Sn2CdHgS4 (P2/m)

Sn2CdHgS4 was derived from SnHgS2 (P-3m1) by replacing 50% of the Hg by Cd in an ordered pattern.

r2SCAN: meta-GGA DFT (VASP), gave the structure
HSE06: hybrid DFT (VASP), at the r2SCAN geometry
PBEsol: plane-wave DFT (VASP), relaxed for itself

Computing times, on virtual CPUs of a shared Intel Xeon server
Method | k-points | One run
r2SCAN (VASP) | 6×10×4 | not given
r2SCAN (GPAW) | 6×10×4 | 4.3 min on 8 CPUs
PBEsol (VASP) | 6×10×4 | not given
HSE06 (VASP) | 6×8×4 | not given
One run is the wall time to compute the 8-atom cell from scratch, at fixed geometry with those k-points, plus any analysis of its bands, orbitals and charges, which differs between methods. HSE06 (VASP) takes its exact exchange from every second k-point along each axis.

The formation energy's elemental references include the S8 molecule. HSE06 tends to make a metal's bands too wide and its moments too large, so a GGA is often nearer to measurement. The density of states is a broadened average over interpolated bands, and can be 20% or more from the value at the Fermi level itself.

data_Sn2CdHgS4
_symmetry_space_group_name_H-M 'P2/m'
_symmetry_Int_Tables_number 10
_cell_length_a 6.338
_cell_length_b 3.64
_cell_length_c 9.03
_cell_angle_alpha 90
_cell_angle_beta 90.85
_cell_angle_gamma 90
loop_
_atom_site_label
_atom_site_fract_x
_atom_site_fract_y
_atom_site_fract_z
S1 0.1707 0.5 0.6647
S2 0.33 0 0.3357
Sn1 0 0 0.5
Sn2 0.5 0.5 0.5
Cd1 0 0 0
Hg1 0.5 0.5 0

Method | Formation energy (eV/atom) | Volume per atom (Å³) | Density of states at E_F (states/eV per atom)
r2SCAN | −0.292 | 26.04 | 0.16
HSE06 | n/a | n/a | 0.09
PBEsol | −0.230 | 24.35 | 0.17

It has no band gap in r2SCAN, and the states at the Fermi level are mainly Cd s, S p and Sn s. It has none in HSE06 either. The machine-learned potential SevenNet-l3i5 has no result, as it relaxes the parent to another structure.